Computed properties of NiZnSe2 (R-3m)

The starting structure is that of AuSe (C2/m), with Au replaced by equal parts of Ni and Zn in one ordered arrangement.

Method
PBE: plane-wave DFT, gave the structure
MACE-MPA-0: machine-learned potential, relaxed for itself
r2SCAN: meta-GGA DFT, relaxed for itself

Computing times, on virtual CPUs of a shared Intel Xeon (Granite Rapids) server
Method | k-points | One run
PBE | 12×12×12 | 84 s on 1 CPU
r2SCAN | 12×12×12 | 1.9 min on 1 CPU
MACE-MPA-0 | n/a | under 1 s on 1 CPU
One run is the wall time to compute the 4-atom cell from scratch, at fixed geometry with those k-points, plus any analysis of its bands, orbitals and charges, which differs between methods.

The density of states is a broadened average over interpolated bands, and can be 20% or more from the value at the Fermi level itself. The properties listed below are for a state with no moment on Ni.

Properties
Property | Method and value
Formation energy (eV/atom) | PBE gives −0.236, MACE-MPA-0 gives −0.251, r2SCAN gives −0.307
Volume per atom (Å³) | PBE gives 17.39, MACE-MPA-0 gives 17.57, r2SCAN gives 16.93
Bulk modulus (GPa) | PBE gives 83, MACE-MPA-0 gives 85
Density of states at E_F (states/eV per atom) | PBE gives 0.65, r2SCAN gives 0.67
Shear modulus (GPa) | PBE gives 30, MACE-MPA-0 gives 32
Debye temperature from elasticity (K) | PBE gives 274, MACE-MPA-0 gives 281
Highest phonon at Γ (cm⁻¹) | PBE gives 195, MACE-MPA-0 gives 161

It has no band gap in PBE, and the states at the Fermi level are mainly Ni d and Se p.

Stability
At 0 K, PBE finds no imaginary vibration at the zone centre.

Structure
data_NiZnSe2
_symmetry_space_group_name_H-M 'R-3m'
_symmetry_Int_Tables_number 166
_cell_length_a 3.632
_cell_length_b 3.632
_cell_length_c 18.269
_cell_angle_alpha 90
_cell_angle_beta 90
_cell_angle_gamma 120
loop_
_atom_site_label
_atom_site_fract_x
_atom_site_fract_y
_atom_site_fract_z
Ni1 0 0 0
Zn1 0 0 0.5
Se1 0 0 0.2598